BaSbS2F (P21/c)

This crystal was derived from BaSbSe2F (P-1) by replacing Se by S.

Method
Our DFT code relaxed the cell in r2SCAN+D3(BJ), with our DFT code's soft PAW datasets, plane waves to 500 eV, Gaussian smearing of 0.1 eV. That geometry also served for G0W0@r2SCAN (VASP).

Computing times, on virtual CPUs of a shared AMD EPYC server
Method | k-points | One run
r2SCAN+D3(BJ) (our DFT code) | 5×5×2 | 1.7 min on 2 CPUs
r2SCAN+D3(BJ) (VASP) | 5×5×2 | not given
r2SCAN+D3(BJ)-ATM (our DFT code) | 5×5×2 | 58 s on 2 CPUs
HSE06+D3(BJ) (our DFT code) | 3×3×1 | 1.8 min on 2 CPUs
G0W0@r2SCAN (VASP) | 2×2×1 | not given
evGW0@r2SCAN (VASP) | 2×2×1 | not given
One run is the wall time to compute the 20-atom cell from scratch, at fixed geometry with those k-points, plus any analysis of its bands, orbitals and charges, which differs between methods.

The G0W0@r2SCAN k-mesh misses a band edge, which was reached by a step of 0.14 eV along the r2SCAN+D3(BJ) bands. Spin-orbit coupling is left out of the properties listed below, though the crystal holds Sb. The formation energy's elemental references include the S8 molecule.

Properties
Band gap (eV): r2SCAN+D3(BJ) gives 2.09, G0W0@r2SCAN gives 3.13
Formation energy (eV/atom): r2SCAN+D3(BJ) gives −2.044
Volume per atom (Å³): r2SCAN+D3(BJ) gives 25.43
Harmonic-mean electron mass (m_e): r2SCAN+D3(BJ) gives 0.564

In r2SCAN+D3(BJ) the gap is indirect; the valence edge is mainly S p; the conduction edge is mainly Sb p and S p. The self-consistent evGW0@r2SCAN in the program VASP gives a band gap of 3.26 eV.

Stability
At 0 K, rVV10 in our DFT code finds it unstable against strain.

Structure
The crystal is monoclinic (P21/c). Its primitive cell in extended XYZ format, in Å:
20
Lattice="6.0397 -0.0061 -0.0322 0.005 6.1779 -0.2388 1.0597 0.5251 13.6065" pbc="T T T"
F 6.044 4.638 -0.193
F 1.06 2.059 13.529
F 3.025 4.622 -0.176
F 4.08 2.075 13.512
S 1.291 2.873 4.968
S 5.813 3.823 8.367
S 1.523 6.234 2.432
S 5.582 0.463 10.903
S 2.564 3.463 10.804
S 4.54 3.233 2.532
S 2.795 6.094 8.296
S 4.31 0.602 5.04
Sb 1.787 0.432 4.998
Sb 5.317 6.265 8.338
Sb 2.295 3.658 8.455
Sb 4.809 3.039 4.881
Ba 1.509 3.124 1.397
Ba 5.595 3.572 11.938
Ba 2.578 6.621 11.837
Ba 4.526 0.076 1.499